Computed properties of ScTi4In5 (P4/mmm)

The starting structure is a calculated one from the Alexandria database (agm006111003).

The geometry is from r2SCAN (our DFT code, 500 eV cutoff) under symmetry constraints. Single-point runs followed with the hybrid HSE06 (our DFT code). Values from PBEsol (our DFT code) and the machine-learned potential MACE-MPA-0 follow a separate relaxation.

Computing times, on virtual CPUs of a shared AMD EPYC server
Method | k-points | One run
r2SCAN (our DFT code) | 10×10×2 | 89 s on 2 CPUs
r2SCAN (VASP) | 10×10×2 | not given
PBEsol (our DFT code) | 10×10×2 | 79 s on 1 CPU
r2SCAN+D3(BJ) (our DFT code) | 10×10×2 | 1.7 min on 1 CPU
HSE06 (our DFT code) | 10×10×2 | 2.2 min on 12 CPUs
MACE-MPA-0 | n/a | under 1 s on 1 CPU
PBEsol+DMFT (w2dynamics) | 12×12×2 | not given
One run is the wall time to compute the 10-atom cell from scratch, at fixed geometry with those k-points, plus any analysis of its bands, orbitals and charges, which differs between methods. DMFT's k-points and times are for primitive cells, which can have fewer atoms, and one run covers its bands and all the iterations of its loop.

r2SCAN tends to overstate a metal's moments. HSE06 tends to make a metal's bands too wide and its moments too large, so a GGA is often nearer to measurement. The density of states is a broadened average over interpolated bands, and can be 20% or more from the value at the Fermi level itself. The spins were started parallel, and another order may lie lower.

The crystal is tetragonal (P4/mmm). Its primitive cell in fractional coordinates:
a, b, c = 3.019, 3.019, 21.473 Å; α, β, γ = 90°, 90°, 90°
Sc 0 0 0
Ti 0 0 0.2056
Ti 0 0 0.7944
Ti 0 0 0.4016
Ti 0 0 0.5984
In 0.5 0.5 0.5
In 0.5 0.5 0.1071
In 0.5 0.5 0.8929
In 0.5 0.5 0.3038
In 0.5 0.5 0.6962

Property | r2SCAN | HSE06 | PBEsol | MACE-MPA-0
Formation energy (eV/atom) | −0.314 | n/a | −0.272 | −0.202
Spin moment per atom (μB) | 0.14 | 0.22 | 0.05 | n/a
Volume per atom (Å³) | 19.57 | n/a | 18.97 | 19.70
Bulk modulus (GPa) | n/a | n/a | 102 | 90
Density of states at E_F (states/eV per atom) | 0.69 | 0.31 | 0.79 | n/a
Shear modulus (GPa) | n/a | n/a | 59 | 47

It has no band gap in r2SCAN, and the states at the Fermi level are mainly Ti d. It has none in HSE06 either. With 13×13×3 k-points in place of 10×10×2, r2SCAN converged to another spin state. The hybrid HSE03 in our DFT code has no result, as its electronic state failed the program's own checks. Dynamical mean-field theory (PBEsol+DMFT in w2dynamics; U = 3.7 eV and J = 0.57 eV on Ti d) describes the paramagnet at 600 K. Such results depend on U and J. The paramagnet is a Fermi liquid. It has a mass enhancement of 1.3 and no large unscreened d moment.

At 0 K, PBEsol finds no imaginary vibration at the zone centre.